Relaxed structures: Mg3Y3PdCuAl

One point defect at a time was put into Mg3Y3PdCuAl: Al-on-Y antisite; Pd-on-Y antisite; Mg interstitial. The perfect cell has 27 atoms. Its lattice was held, and the atoms relaxed.

A neutral Al-on-Y antisite in Mg3Y3PdCuAl (P3), 27-atom cell, relaxed in r2SCAN:
27
Lattice="3.7796 6.5464 -4.0459 3.7796 -6.5464 -4.0459 -7.5592 0 -4.0459" pbc="T T T"
Mg -0.976 2.759 -10.098
Mg -1.969 -2.13 -9.965
Pd 0.011 -0.094 -9.989
Y 5.39 0.557 -8.208
Y 1.549 1.634 -8.198
Y -2.542 -4.974 -8.126
Cu 3.801 -2.048 -8.099
Al 0.875 -1.745 -8.094
Cu 0.023 4.232 -8.07
Y -2.173 0.551 -7.979
Y -3.132 4.378 -7.989
Al -0.003 -4.247 -6.548
Mg 2.796 -3.672 -6.255
Mg -1.962 -2.216 -6.268
Pd 0.059 -0.1 -6.18
Mg -0.897 5.932 -6.152
Mg 2.887 -0.562 -6.085
Al 3.75 2.167 -6.056
Mg -4.681 -0.664 -5.965
Mg 1.822 4.287 -6.014
Mg -0.863 2.759 -5.911
Al -3.756 2.327 -5.603
Y 0.632 -2.157 -4.14
Cu 3.609 -2.198 -4.064
Y -2.052 0.274 -4.045
Y 1.572 1.606 -3.909
Pd 0.009 -0.111 -2.031

A neutral Al-on-Y antisite in Mg3Y3PdCuAl (P3), 27-atom cell, relaxed in PBEsol:
27
Lattice="3.7609 6.5141 -3.9743 3.7609 -6.5141 -3.9743 -7.5218 0 -3.9743" pbc="T T T"
Mg -0.975 2.74 -9.909
Mg -1.95 -2.125 -9.793
Pd -0.002 -0.077 -9.815
Y 5.374 0.539 -8.05
Y -2.537 -4.942 -7.973
Cu 3.785 -2.048 -7.954
Al 0.853 -1.752 -7.953
Y 1.529 1.631 -8.047
Cu 0.038 4.226 -7.933
Y -2.169 0.537 -7.845
Y -3.113 4.37 -7.846
Al -0.001 -4.245 -6.417
Mg -1.935 -2.204 -6.155
Mg 2.784 -3.682 -6.134
Pd 0.058 -0.078 -6.069
Mg 2.865 -0.554 -5.975
Mg -0.896 5.921 -6.043
Mg -4.667 -0.64 -5.86
Al 3.734 2.16 -5.949
Mg 1.828 4.274 -5.909
Mg -0.864 2.737 -5.826
Al -3.742 2.296 -5.518
Y 0.639 -2.137 -4.067
Cu 3.594 -2.193 -3.988
Y -2.03 0.271 -3.982
Y 1.55 1.595 -3.852
Pd 0.01 -0.107 -1.994

A neutral Pd-on-Y antisite in Mg3Y3PdCuAl (P3), 27-atom cell, relaxed in r2SCAN:
27
Lattice="3.7796 6.5464 -4.0459 3.7796 -6.5464 -4.0459 -7.5592 0 -4.0459" pbc="T T T"
Pd -0.033 -0.01 -10.062
Mg -1.903 -2.122 -9.896
Y 5.397 0.517 -8.171
Y 1.48 1.72 -8.232
Y -2.49 -4.981 -8.103
Cu -0.038 4.274 -8.073
Y -3.133 4.362 -8.061
Pd 1.037 -2.365 -8.043
Y -2.193 0.603 -8.032
Al 0.021 -4.218 -6.469
Mg -1.888 -2.153 -6.333
Mg 2.801 -3.673 -6.197
Mg 2.756 -0.615 -6.244
Mg -4.757 -3.736 -6.123
Pd 0.007 0.019 -6.119
Al 3.712 2.156 -6.123
Mg 1.812 4.299 -6.061
Mg -4.661 -0.617 -5.971
Mg -1.009 5.848 -5.983
Mg -0.893 2.788 -5.878
Al -3.722 2.373 -5.615
Y 0.629 -2.101 -4.104
Cu 3.622 -2.087 -4.084
Y -2.093 0.317 -4.026
Cu 0.159 4.39 -4.007
Y 1.595 1.632 -3.914
Pd 0.008 -0.073 -2.027

A neutral Pd-on-Y antisite in Mg3Y3PdCuAl (P3), 27-atom cell, relaxed in PBEsol:
27
Lattice="3.7609 6.5141 -3.9743 3.7609 -6.5141 -3.9743 -7.5218 0 -3.9743" pbc="T T T"
Mg 2.745 -0.693 -9.804
Pd -0.031 -0.01 -9.844
Mg -1.858 -2.115 -9.682
Y 1.444 1.727 -8.076
Y 5.395 0.495 -8.022
Y -2.492 -4.972 -7.949
Pd 0.933 -2.276 -7.896
Y -2.188 0.604 -7.887
Y -3.117 4.347 -7.902
Cu -0.044 4.264 -7.922
Al 0.015 -4.228 -6.353
Mg -1.856 -2.145 -6.25
Mg 2.734 -0.61 -6.17
Mg 2.783 -3.672 -6.112
Mg -4.741 -3.718 -6.017
Pd 0.007 0.02 -6.044
Al 3.702 2.15 -6.033
Mg 1.828 4.283 -5.97
Mg -4.65 -0.607 -5.868
Mg -0.893 2.774 -5.75
Al -3.71 2.34 -5.502
Y 0.636 -2.077 -4.059
Cu 3.596 -2.077 -4.025
Y -2.072 0.299 -3.966
Y 1.588 1.615 -3.861
Cu 0.23 4.36 -3.918
Pd 0.017 -0.079 -1.999

A neutral Mg interstitial in Mg3Y3PdCuAl (P3), 27-atom cell, relaxed in r2SCAN:
28
Lattice="3.7796 6.5464 -4.0459 3.7796 -6.5464 -4.0459 -7.5592 0 -4.0459" pbc="T T T"
Mg 2.869 -0.446 -9.989
Pd 0.059 0.108 -10.046
Y -2.091 -4.84 -8.208
Cu -1.918 2.733 -8.151
Cu -3.647 -2.197 -8.108
Y 0.774 -2.075 -8.073
Cu 3.841 -2.073 -8.07
Y -2.026 0.169 -8.051
Y 5.382 0.535 -8.107
Y -3.281 4.916 -8.086
Y 1.56 1.613 -7.961
Mg -4.544 -3.814 -6.339
Mg -4.651 -0.479 -6.268
Al -3.59 2.282 -6.259
Mg -1.821 -2.249 -6.088
Mg 5.661 -2.186 -6.117
Al 0.057 -4.309 -6.032
Mg 2.922 -3.693 -6.03
Mg 2.948 -0.56 -5.997
Pd 0.075 -0.005 -5.997
Mg 1.898 4.419 -6.003
Al 3.945 2.273 -5.925
Mg -0.813 2.807 -5.87
Mg -3.822 -2.079 -4.076
Y 1.543 1.728 -4.061
Y 0.701 -2.031 -4.029
Y -2.08 0.575 -4.037
Pd 0.048 0.151 -2.11

A neutral Mg interstitial in Mg3Y3PdCuAl (P3), 27-atom cell, relaxed in PBEsol:
28
Lattice="3.7609 6.5141 -3.9743 3.7609 -6.5141 -3.9743 -7.5218 0 -3.9743" pbc="T T T"
Pd 0.057 0.108 -9.864
Mg 2.847 -0.433 -9.799
Y -2.093 -4.828 -8.06
Cu -3.618 -2.178 -7.972
Y 5.376 0.506 -7.968
Cu -1.908 2.715 -8.014
Cu 3.827 -2.059 -7.921
Y 0.771 -2.045 -7.923
Y -2.015 0.167 -7.903
Y -3.252 4.89 -7.946
Y 1.523 1.612 -7.82
Mg -4.521 -3.807 -6.253
Mg -4.637 -0.462 -6.166
Al -3.583 2.271 -6.14
Mg -1.799 -2.237 -5.975
Mg 5.654 -2.176 -6.005
Al 0.062 -4.289 -5.912
Mg 2.903 -3.686 -5.927
Mg 2.928 -0.539 -5.894
Pd 0.071 -0.002 -5.885
Mg 1.905 4.393 -5.903
Al 3.914 2.255 -5.839
Mg -0.816 2.78 -5.742
Mg -3.812 -2.064 -4.004
Y 0.713 -2.009 -3.959
Y -2.071 0.555 -3.963
Y 1.525 1.726 -3.991
Pd 0.048 0.149 -2.082
